Relaxed structures: Pt3Ge2

Films of Pt3Ge2 with (100) faces were cut to different thicknesses. Each has the bulk's composition, and bare surfaces. The in-plane lattice was held at the bulk's, and all atoms relaxed.

Pt3Ge2 (Cmcm), relaxed in PBE (Quantum ESPRESSO):
{"group": "Cmcm", "cell": {"a": 3.536, "b": 12.271, "c": 7.645}, "sites": [["Ge", "4b", 0, 0.5, 0], ["Ge", "4c", 0, 0.2437, 0.25], ["Pt", "4c", 0, 0.034, 0.25], ["Pt", "8f", 0, 0.1604, 0.5592]]}

The (100) surface of Pt3Ge2 (Cmcm), 3.5 Å film, relaxed in PBE (Quantum ESPRESSO):
20
Lattice="7.6459 0 0 0 12.2725 0 0 0 14.7663" pbc="T T F"
Ge 0 0 4.929
Ge 3.823 0 4.929
Pt 1.911 0.32 6.434
Pt 5.734 11.953 6.434
Pt 4.275 1.819 6.786
Pt 7.194 1.819 6.786
Pt 0.452 10.454 6.786
Pt 3.371 10.454 6.786
Ge 1.911 2.539 7.266
Ge 5.734 9.733 7.266
Ge 5.734 3.597 7.501
Ge 1.911 8.675 7.501
Pt 0.452 4.318 7.98
Pt 3.371 4.318 7.98
Pt 4.275 7.955 7.98
Pt 7.194 7.955 7.98
Pt 5.734 5.817 8.333
Pt 1.911 6.456 8.333
Ge 0 6.136 9.837
Ge 3.823 6.136 9.837

The (100) surface of Pt3Ge2 (Cmcm), 5.3 Å film, relaxed in PBE (Quantum ESPRESSO):
30
Lattice="7.6459 0 0 0 12.2725 0 0 0 16.5326" pbc="T T F"
Ge 0 0 6.558
Ge 3.823 0 6.558
Ge 5.734 3.358 6.567
Pt 0.465 4.225 6.624
Pt 3.358 4.225 6.624
Pt 5.734 5.808 6.552
Pt 1.911 6.465 6.552
Pt 4.288 8.047 6.624
Pt 7.181 8.047 6.624
Ge 1.911 8.914 6.567
Pt 1.911 0.478 8.266
Pt 4.326 1.932 8.266
Pt 7.143 1.932 8.266
Ge 1.911 2.98 8.266
Ge 0 6.136 8.266
Ge 3.823 6.136 8.266
Ge 5.734 9.292 8.266
Pt 0.503 10.341 8.266
Pt 3.32 10.341 8.266
Pt 5.734 11.794 8.266
Pt 0.465 4.225 9.909
Pt 3.358 4.225 9.909
Pt 4.288 8.047 9.909
Pt 7.181 8.047 9.909
Ge 0 0 9.975
Ge 3.823 0 9.975
Ge 5.734 3.358 9.966
Pt 5.734 5.808 9.981
Pt 1.911 6.465 9.981
Ge 1.911 8.914 9.966

The (100) surface of Pt3Ge2 (Cmcm), 7.1 Å film, relaxed in PBE (Quantum ESPRESSO):
40
Lattice="7.6459 0 0 0 12.2725 0 0 0 18.2989" pbc="T T F"
Ge 0 0 6.52
Ge 3.823 0 6.52
Ge 5.734 3.335 6.553
Pt 5.734 5.788 6.618
Pt 1.911 6.484 6.618
Ge 1.911 8.938 6.553
Pt 0.475 4.22 6.716
Pt 3.348 4.22 6.716
Pt 4.298 8.053 6.716
Pt 7.171 8.053 6.716
Pt 4.295 1.944 8.172
Pt 7.174 1.944 8.172
Ge 0 6.136 8.244
Ge 3.823 6.136 8.244
Pt 0.472 10.329 8.172
Pt 3.351 10.329 8.172
Pt 1.911 0.425 8.259
Ge 1.911 2.945 8.275
Ge 5.734 9.328 8.275
Pt 5.734 11.847 8.259
Ge 5.734 3.191 10.024
Pt 5.734 5.711 10.04
Pt 1.911 6.562 10.04
Ge 1.911 9.081 10.024
Ge 0 0 10.055
Ge 3.823 0 10.055
Pt 0.472 4.193 10.127
Pt 3.351 4.193 10.127
Pt 4.295 8.08 10.127
Pt 7.174 8.08 10.127
Pt 4.298 1.916 11.583
Pt 7.171 1.916 11.583
Pt 0.475 10.356 11.583
Pt 3.348 10.356 11.583
Pt 1.911 0.348 11.681
Ge 1.911 2.802 11.746
Ge 5.734 9.471 11.746
Pt 5.734 11.925 11.681
Ge 0 6.136 11.778
Ge 3.823 6.136 11.778
